Relaxed structures: Sr2Pd4As3Sb

One point defect at a time was put into Sr2Pd4As3Sb: Sr vacancy; Sb-on-Pd antisite (site 1 of 3). The perfect cell has 30 atoms. Its lattice was held, and the atoms relaxed.

A neutral Sr vacancy in Sr2Pd4As3Sb (P-4m2), 30-atom cell, relaxed in r2SCAN (VASP):
29
Lattice="4.4762 4.4762 0 -8.9523 4.4762 0 0 0 10.3993" pbc="T T T"
Pd -0.012 0.015 0.03
Pd -2.224 2.23 0.03
Pd 2.224 2.246 0.03
Pd -4.476 4.476 0.013
Pd 0.012 4.462 0.03
As 2.238 4.476 1.243
As -6.697 4.452 1.298
As -2.256 4.5 1.298
Sr -4.481 6.72 2.514
Sr 0.005 6.709 2.514
Pd 2.238 4.476 3.726
Pd -6.724 4.458 3.795
Pd -2.228 4.494 3.795
Sb -2.169 2.231 5.133
Sb 2.169 2.245 5.133
As -4.476 4.476 5.203
As 0.016 4.476 5.181
As 4.46 4.476 5.181
Sb -2.238 6.714 5.225
Pd -4.426 2.226 6.591
Pd -4.526 6.726 6.591
Pd 0 2.238 6.665
Sr -6.713 4.477 7.901
Sr -2.24 4.476 7.901
Sr 2.238 4.476 7.908
As -4.489 6.723 9.114
As 0.013 6.706 9.114
As 0 2.238 9.155
Pd -2.238 6.714 10.397

A neutral Sr vacancy in Sr2Pd4As3Sb (P-4m2), 30-atom cell, relaxed in PBEsol (VASP):
29
Lattice="4.4258 4.4258 0 -8.8516 4.4258 0 0 0 10.3496" pbc="T T T"
Pd -0.011 0.008 0.023
Pd -2.203 2.205 0.025
Pd 2.203 2.22 0.025
Pd -4.426 4.426 0.011
Pd 0.011 4.417 0.023
As -6.632 4.414 1.289
As -2.219 4.438 1.289
As 2.213 4.426 1.254
Sr -4.429 6.643 2.495
Sr 0.003 6.634 2.495
Pd 2.213 4.426 3.709
Pd -6.639 4.401 3.758
Pd -2.212 4.451 3.758
Sb -2.155 2.212 5.112
Sb 2.155 2.214 5.112
As -4.426 4.426 5.182
As 0.014 4.429 5.152
As 4.412 4.423 5.152
Sb -2.213 6.639 5.206
Pd -4.379 2.202 6.583
Pd 0 2.213 6.639
Pd -4.472 6.65 6.583
Sr -6.639 4.427 7.868
Sr -2.213 4.425 7.868
Sr 2.213 4.426 7.868
As -4.414 2.207 9.072
As 0 2.213 9.106
As -4.437 6.645 9.072
Pd -2.213 6.639 10.347

A neutral Sb-on-Pd antisite (site 1 of 3) in Sr2Pd4As3Sb (P-4m2), 30-atom cell, relaxed in r2SCAN (VASP):
{"group": "C222", "cell": {"a": 6.33, "b": 18.991, "c": 10.399}, "sites": [["As", "2d", 0, 0, 0.5], ["As", "4h", 0, 0.3326, 0.5], ["As", "4k", 0.25, 0.25, 0.129], ["As", "8l", 0.2231, 0.409, 0.8647], ["Pd", "2b", 0, 0.5, 0], ["Pd", "4g", 0, 0.1619, 0], ["Pd", "4g", 0, 0.326, 0], ["Pd", "4k", 0.25, 0.25, 0.3666], ["Pd", "8l", 0.2484, 0.0827, 0.6312], ["Sb", "2a", 0, 0, 0], ["Sb", "2c", 0, 0.5, 0.5], ["Sb", "4h", 0, 0.1674, 0.5], ["Sr", "4k", 0.25, 0.25, 0.7557], ["Sr", "8l", 0.2489, 0.0845, 0.2477]]}

A neutral Sb-on-Pd antisite (site 1 of 3) in Sr2Pd4As3Sb (P-4m2), 30-atom cell, relaxed in PBEsol (VASP):
{"group": "C222", "cell": {"a": 6.259, "b": 18.777, "c": 10.35}, "sites": [["As", "2d", 0, 0, 0.5], ["As", "4h", 0, 0.3328, 0.5], ["As", "4k", 0.25, 0.25, 0.1288], ["As", "8l", 0.2226, 0.4089, 0.8652], ["Pd", "2b", 0, 0.5, 0], ["Pd", "4g", 0, 0.1628, 0], ["Pd", "4g", 0, 0.3263, 0], ["Pd", "4k", 0.25, 0.25, 0.3651], ["Pd", "8l", 0.2482, 0.0826, 0.6327], ["Sb", "2a", 0, 0, 0], ["Sb", "2c", 0, 0.5, 0.5], ["Sb", "4h", 0, 0.1673, 0.5], ["Sr", "4k", 0.25, 0.25, 0.7553], ["Sr", "8l", 0.2482, 0.0844, 0.2475]]}
